Relaxed structures: Cu2AlBSe4

In Cu2AlBSe4, one B atom in 4 was replaced by Ni, Ge or Pb. All runs used one cell of 32 atoms, in which the atoms and the lattice relaxed.

Cu2AlBSe4 (I-4), relaxed in GAM (VASP):
{"group": "I-4", "cell": {"a": 5.608, "c": 10.524}, "sites": [["Al", "2b", 0, 0, 0.5], ["B", "2c", 0, 0.5, 0.25], ["Cu", "2a", 0, 0, 0], ["Cu", "2d", 0, 0.5, 0.75], ["Se", "8g", 0.2138, 0.7198, 0.3641]]}

Cu2AlBSe4 (I-4), relaxed in r2SCAN+rVV10 (our DFT code):
{"group": "I-4", "cell": {"a": 5.403, "c": 10.408}, "sites": [["Al", "2b", 0, 0, 0.5], ["B", "2c", 0, 0.5, 0.25], ["Cu", "2a", 0, 0, 0], ["Cu", "2d", 0, 0.5, 0.75], ["Se", "8g", 0.222, 0.2747, 0.1355]]}

Ni substituting for B in Cu2AlBSe4 (I-4), 1 in 4, spin-polarized, relaxed in r2SCAN (our DFT code):
{"group": "I-4", "cell": {"a": 7.706, "c": 21.177}, "sites": [["Al", "8g", 0.243, 0.252, 0.1234], ["B", "2a", 0, 0, 0], ["B", "2b", 0, 0, 0.5], ["B", "2c", 0, 0.5, 0.25], ["Cu", "4e", 0, 0, 0.2472], ["Cu", "4f", 0, 0.5, 0.5061], ["Cu", "8g", 0.2421, 0.7425, 0.1224], ["Ni", "2d", 0, 0.5, 0.75], ["Se", "8g", 0.0002, 0.276, 0.3067], ["Se", "8g", 0.0006, 0.7808, 0.5586], ["Se", "8g", 0.0014, 0.7707, 0.0532], ["Se", "8g", 0.0029, 0.2572, 0.815]]}

Ni substituting for B in Cu2AlBSe4 (I-4), 1 in 4, spin-polarized, relaxed in PBEsol (our DFT code) (doubtful):
{"group": "I-4", "cell": {"a": 7.611, "c": 21.205}, "sites": [["Al", "8g", 0.2432, 0.2498, 0.1239], ["B", "2a", 0, 0, 0], ["B", "2b", 0, 0, 0.5], ["B", "2c", 0, 0.5, 0.25], ["Cu", "4e", 0, 0, 0.2466], ["Cu", "4f", 0, 0.5, 0.5066], ["Cu", "8g", 0.2402, 0.2595, 0.3777], ["Ni", "2d", 0, 0.5, 0.75], ["Se", "8g", 0.0017, 0.274, 0.306], ["Se", "8g", 0.0023, 0.769, 0.0527], ["Se", "8g", 0.0035, 0.7799, 0.5587], ["Se", "8g", 0.0083, 0.2587, 0.8139]]}

Ni substituting for B in Cu2AlBSe4 (I-4), 1 in 4, spin-polarized, relaxed in r2SCAN+rVV10 (our DFT code):
{"group": "I-4", "cell": {"a": 7.672, "c": 21.108}, "sites": [["Al", "8g", 0.2432, 0.2519, 0.1234], ["B", "2a", 0, 0, 0], ["B", "2b", 0, 0, 0.5], ["B", "2c", 0, 0.5, 0.25], ["Cu", "4e", 0, 0, 0.2476], ["Cu", "4f", 0, 0.5, 0.5063], ["Cu", "8g", 0.2418, 0.2581, 0.3776], ["Ni", "2d", 0, 0.5, 0.75], ["Se", "8g", 0.0004, 0.2755, 0.3066], ["Se", "8g", 0.0011, 0.7804, 0.5587], ["Se", "8g", 0.0015, 0.7702, 0.0532], ["Se", "8g", 0.0037, 0.257, 0.8149]]}

Ge substituting for B in Cu2AlBSe4 (I-4), 1 in 4, relaxed in r2SCAN (our DFT code):
{"group": "I-4", "cell": {"a": 7.744, "c": 21.351}, "sites": [["Al", "8g", 0.2386, 0.258, 0.121], ["B", "2a", 0, 0, 0], ["B", "2b", 0, 0, 0.5], ["B", "2c", 0, 0.5, 0.25], ["Cu", "4e", 0, 0, 0.2523], ["Cu", "4f", 0, 0.5, 0.5076], ["Cu", "8g", 0.239, 0.2562, 0.379], ["Ge", "2d", 0, 0.5, 0.75], ["Se", "8g", 0.0003, 0.2776, 0.3073], ["Se", "8g", 0.0008, 0.2385, 0.8189], ["Se", "8g", 0.0011, 0.2181, 0.5588], ["Se", "8g", 0.0033, 0.7687, 0.0516]]}

Ge substituting for B in Cu2AlBSe4 (I-4), 1 in 4, relaxed in PBEsol (our DFT code):
{"group": "I-4", "cell": {"a": 7.671, "c": 21.348}, "sites": [["Al", "8g", 0.2386, 0.2583, 0.121], ["B", "2a", 0, 0, 0], ["B", "2b", 0, 0, 0.5], ["B", "2c", 0, 0.5, 0.25], ["Cu", "4e", 0, 0, 0.2526], ["Cu", "4f", 0, 0.5, 0.5085], ["Cu", "8g", 0.2377, 0.2583, 0.379], ["Ge", "2d", 0, 0.5, 0.75], ["Se", "8g", 0.002, 0.7815, 0.5588], ["Se", "8g", 0.0023, 0.2767, 0.3068], ["Se", "8g", 0.0034, 0.2361, 0.8189], ["Se", "8g", 0.0047, 0.767, 0.0508]]}

Ge substituting for B in Cu2AlBSe4 (I-4), 1 in 4, relaxed in GAM (VASP):
{"group": "I-4", "cell": {"a": 8.023, "c": 21.579}, "sites": [["Al", "8g", 0.237, 0.2593, 0.1204], ["B", "2a", 0, 0, 0], ["B", "2b", 0, 0, 0.5], ["B", "2c", 0, 0.5, 0.25], ["Cu", "4e", 0, 0, 0.2479], ["Cu", "4f", 0, 0.5, 0.5067], ["Cu", "8g", 0.241, 0.2542, 0.3788], ["Ge", "2d", 0, 0.5, 0.75], ["Se", "8g", 0.0007, 0.7761, 0.0514], ["Se", "8g", 0.0039, 0.7157, 0.3069], ["Se", "8g", 0.0057, 0.7556, 0.8198], ["Se", "8g", 0.007, 0.2117, 0.558]]}

Ge substituting for B in Cu2AlBSe4 (I-4), 1 in 4, relaxed in r2SCAN+rVV10 (our DFT code):
{"group": "I-4", "cell": {"a": 7.709, "c": 21.287}, "sites": [["Al", "8g", 0.2385, 0.258, 0.1211], ["B", "2a", 0, 0, 0], ["B", "2b", 0, 0, 0.5], ["B", "2c", 0, 0.5, 0.25], ["Cu", "4e", 0, 0, 0.2529], ["Cu", "4f", 0, 0.5, 0.5079], ["Cu", "8g", 0.2389, 0.2564, 0.3789], ["Ge", "2d", 0, 0.5, 0.75], ["Se", "8g", 0.0006, 0.2774, 0.3073], ["Se", "8g", 0.0007, 0.2183, 0.5589], ["Se", "8g", 0.0013, 0.2379, 0.8188], ["Se", "8g", 0.0036, 0.7681, 0.0515]]}

Pb substituting for B in Cu2AlBSe4 (I-4), 1 in 4, relaxed in r2SCAN (our DFT code):
{"group": "I-4", "cell": {"a": 7.767, "c": 21.636}, "sites": [["Al", "8g", 0.2347, 0.2623, 0.1191], ["B", "2a", 0, 0, 0], ["B", "2b", 0, 0, 0.5], ["B", "2c", 0, 0.5, 0.25], ["Cu", "4e", 0, 0, 0.2523], ["Cu", "4f", 0, 0.5, 0.5113], ["Cu", "8g", 0.233, 0.2598, 0.381], ["Pb", "2d", 0, 0.5, 0.75], ["Se", "8g", 0, 0.7227, 0.307], ["Se", "8g", 0.0006, 0.2207, 0.8261], ["Se", "8g", 0.0015, 0.2155, 0.5593], ["Se", "8g", 0.0031, 0.7642, 0.0488]]}

Pb substituting for B in Cu2AlBSe4 (I-4), 1 in 4, relaxed in PBEsol (our DFT code):
{"group": "I-4", "cell": {"a": 7.688, "c": 21.618}, "sites": [["Al", "8g", 0.2354, 0.2627, 0.1193], ["B", "2a", 0, 0, 0], ["B", "2b", 0, 0, 0.5], ["B", "2c", 0, 0.5, 0.25], ["Cu", "4e", 0, 0, 0.2528], ["Cu", "4f", 0, 0.5, 0.5122], ["Cu", "8g", 0.2305, 0.2626, 0.3811], ["Pb", "2d", 0, 0.5, 0.75], ["Se", "8g", 0.0019, 0.2762, 0.3065], ["Se", "8g", 0.0023, 0.784, 0.5593], ["Se", "8g", 0.0037, 0.7626, 0.0481], ["Se", "8g", 0.0038, 0.2182, 0.826]]}

Pb substituting for B in Cu2AlBSe4 (I-4), 1 in 4, relaxed in GAM (VASP):
{"group": "I-4", "cell": {"a": 8.056, "c": 21.882}, "sites": [["Al", "8g", 0.2324, 0.2627, 0.1184], ["B", "2a", 0, 0, 0], ["B", "2b", 0, 0, 0.5], ["B", "2c", 0, 0.5, 0.25], ["Cu", "4e", 0, 0, 0.2492], ["Cu", "4f", 0, 0.5, 0.5096], ["Cu", "8g", 0.2382, 0.2558, 0.381], ["Pb", "2d", 0, 0.5, 0.75], ["Se", "8g", 0.0014, 0.7724, 0.0488], ["Se", "8g", 0.0041, 0.7152, 0.307], ["Se", "8g", 0.0065, 0.7738, 0.8266], ["Se", "8g", 0.0084, 0.2095, 0.5582]]}

Pb substituting for B in Cu2AlBSe4 (I-4), 1 in 4, relaxed in r2SCAN+rVV10 (our DFT code):
{"group": "I-4", "cell": {"a": 7.73, "c": 21.572}, "sites": [["Al", "8g", 0.2348, 0.2625, 0.1192], ["B", "2a", 0, 0, 0], ["B", "2b", 0, 0, 0.5], ["B", "2c", 0, 0.5, 0.25], ["Cu", "4e", 0, 0, 0.2528], ["Cu", "4f", 0, 0.5, 0.5119], ["Cu", "8g", 0.2321, 0.2605, 0.3811], ["Pb", "2d", 0, 0.5, 0.75], ["Se", "8g", 0.0003, 0.2769, 0.3069], ["Se", "8g", 0.0008, 0.2157, 0.5594], ["Se", "8g", 0.0013, 0.2202, 0.8261], ["Se", "8g", 0.0031, 0.7634, 0.0487]]}
